Computed properties of Cu6AlSn (P-6m2)

Cu6AlSn was derived from Cu6InSn (P-6m2) by replacing In by Al.

Method
The geometry is from r2SCAN (our DFT code, 500 eV cutoff) under symmetry constraints. Values from the hybrid HISS (our DFT code), PBEsol (our DFT code) and the machine-learned potential SevenNet-l3i5 follow a separate relaxation.

Computing times, on virtual CPUs of a shared AMD EPYC server
Method | k-points | One run
r2SCAN (our DFT code) | 8×8×8 | 60 s on 1 CPU
PBEsol (our DFT code) | 8×8×8 | 44 s on 1 CPU
LAK (VASP) | 8×8×8 | not given
HISS (our DFT code) | 7×7×7 | 58 s on 6 CPUs
SevenNet-l3i5 | n/a | under 1 s on 1 CPU
One run is the wall time to compute the 8-atom cell from scratch, at fixed geometry with those k-points, plus any analysis of its bands, orbitals and charges, which differs between methods.

r2SCAN: This metal's shear constants change too much with the k-mesh or smearing to give. HISS tends to make a metal's bands too wide and its moments too large, so a GGA is often nearer to measurement. HISS is a doubly range-separated hybrid on PBE, with exact exchange only at middle range. The density of states is a broadened average over interpolated bands, and can be 20% or more from the value at the Fermi level itself.

Structure
The crystal is hexagonal (P-6m2). Its primitive cell in POSCAR format:
Cu6AlSn
1.0
5.3138 0 0
-2.6569 4.6019 0
0 0 4.2701
Cu Al Sn
6 1 1
Direct
0.509 0.491 0
0.9819 0.491 0
0.509 0.0181 0
0.833 0.167 0.5
0.3339 0.167 0.5
0.833 0.6661 0.5
0 0 0
0.3333 0.6667 0.5

Properties
Property | r2SCAN | HISS | PBEsol | SevenNet-l3i5
Formation energy (eV/atom) | −0.055 | n/a | −0.084 | −0.082
Volume per atom (Å³) | 13.05 | 13.36 | 12.91 | 13.42
Bulk modulus (GPa) | 139 | n/a | 142 | 121
Density of states at E_F (states/eV per atom) | 0.30 | 0.22 | 0.31 | n/a
Highest phonon at Γ (cm⁻¹) | n/a | n/a | 274 | 265

It has no band gap in r2SCAN. It has none in HISS either.

Stability
At 0 K, PBEsol finds no imaginary vibration at the zone centre.